Computed properties of Sn4Si9C (Cm)

This crystal was modelled from Ge4Si9C (Cm; itself made from Si by substitution) by replacing Ge by Sn.

How was it computed?
r2SCAN: meta-GGA DFT, gave the structure
PET-OMat-S: machine-learned potential, relaxed for itself

Computing times, on virtual CPUs of a shared Intel Xeon server
Method | k-points | One run
r2SCAN | 8×8×4 | 3.8 min on 2 CPUs
HSE06 | 8×8×4 | 2.7 min on 12 CPUs
HISS | 8×8×4 | 2.7 min on 12 CPUs
PET-OMat-S | n/a | under 1 s on 1 CPU
One run is the wall time to compute the 14-atom cell from scratch, at fixed geometry with those k-points, plus any analysis of its bands, orbitals and charges, which differs between methods.

The formation energy's elemental references include diamond-cubic C.

Where are the atoms?
The crystal is monoclinic (Cm). Its primitive cell in fractional coordinates:
a, b, c = 3.916, 8.728, 9.813 Å; α, β, γ = 110.81°, 90°, 102.96°
C 0.716 0.432 0.6362
Si 0.0021 0.0042 0.2615
Si 0.0125 0.025 0.5055
Si 0.5473 0.0946 0.9427
Si 0.162 0.324 0.651
Si 0.7308 0.4617 0.4504
Si 0.299 0.598 0.411
Si 0.8317 0.6634 0.7727
Si 0.4451 0.8902 0.5505
Si 0.4106 0.8212 0.7636
Sn 0.5866 0.1732 0.2266
Sn 0.1266 0.2533 0.889
Sn 0.271 0.542 0.1358
Sn 0.8586 0.7173 0.0533

What does the calculation predict?
Property | r2SCAN | PET-OMat-S
Formation energy (eV/atom) | 0.252 | 0.245
Volume per atom (Å³) | 21.74 | 21.95
Bulk modulus (GPa) | 77 | 67
Shear modulus (GPa) | 46 | 37
Debye temperature from elasticity (K) | 400 | 361

It has no band gap in r2SCAN. r2SCAN+rVV10+SOC in a DFT program has no result, as its electronic state failed the program's own checks.

What is known of its stability?
At 0 K, PBEsol in a DFT program finds no imaginary vibration at the zone centre. In r2SCAN it is unstable against its elements.